Relaxed structures: BaSrTi2O6

In BaSrTi2O6, a fraction x of the Ti atoms was replaced by Hf. Every composition used one cell of 10 atoms with 2 of these sites, and the atoms and the lattice relaxed.

BaSrTi2O6 (Imm2), relaxed in PW91 (SIESTA):
{"group": "Imm2", "cell": {"a": 5.674, "b": 7.932, "c": 5.702}, "sites": [["Ba", "2b", 0, 0.5, 0.003], ["O", "2a", 0, 0, 0.4838], ["O", "2b", 0, 0.5, 0.4881], ["O", "8e", 0.247, 0.2507, 0.7353], ["Sr", "2a", 0, 0, 0.0115], ["Ti", "4d", 0, 0.2501, 0.5161]]}

BaSrHfTiO6 (Cm), relaxed in PBE (GPAW):
{"group": "Cm", "cell": {"a": 10.004, "b": 5.776, "c": 5.776, "beta": 125.26}, "sites": [["Ba", "2a", 0, 0.5, 0.504], ["Hf", "2a", 0.25, 0.5, 0.254], ["O", "2a", 0.0064, 0, 0.5133], ["O", "2a", 0.4936, 0, 0.9961], ["O", "4b", 0.2489, 0.2433, 0.509], ["O", "4b", 0.2511, 0.2439, 0.9984], ["Sr", "2a", 0, 0, 0.004], ["Ti", "2a", 0.25, 0, 0.754]]}

BaSrHfTiO6 (Cm), relaxed in PW91 (SIESTA):
{"group": "Cm", "cell": {"a": 9.991, "b": 5.768, "c": 5.769, "beta": 125.27}, "sites": [["Ba", "2a", 0.0001, 0.5, 0.5041], ["Hf", "2a", 0.2501, 0.5, 0.2542], ["O", "2a", 0.0061, 0, 0.5184], ["O", "2a", 0.4938, 0, 0.9935], ["O", "4b", 0.2467, 0.2428, 0.5059], ["O", "4b", 0.2531, 0.2448, 0], ["Sr", "2a", 0.0003, 0, 0.0041], ["Ti", "2a", 0.2501, 0, 0.7542]]}

BaSrHf2O6 (Imm2), relaxed in PBE (GPAW):
{"group": "Imm2", "cell": {"a": 5.907, "b": 8.316, "c": 5.913}, "sites": [["Ba", "2b", 0, 0.5, 0.9966], ["Hf", "4d", 0, 0.2498, 0.4954], ["O", "2a", 0, 0, 0.4309], ["O", "2b", 0, 0.5, 0.5391], ["O", "8e", 0.2429, 0.2213, 0.7538], ["Sr", "2a", 0, 0, 0.9872]]}

BaSrHf2O6 (Imm2), relaxed in PW91 (SIESTA):
{"group": "Imm2", "cell": {"a": 5.895, "b": 8.307, "c": 5.904}, "sites": [["Ba", "2b", 0, 0.5, 0.9962], ["Hf", "4d", 0, 0.2498, 0.4954], ["O", "2a", 0, 0, 0.4345], ["O", "2b", 0, 0.5, 0.5364], ["O", "8e", 0.2432, 0.2231, 0.7534], ["Sr", "2a", 0, 0, 0.9884]]}
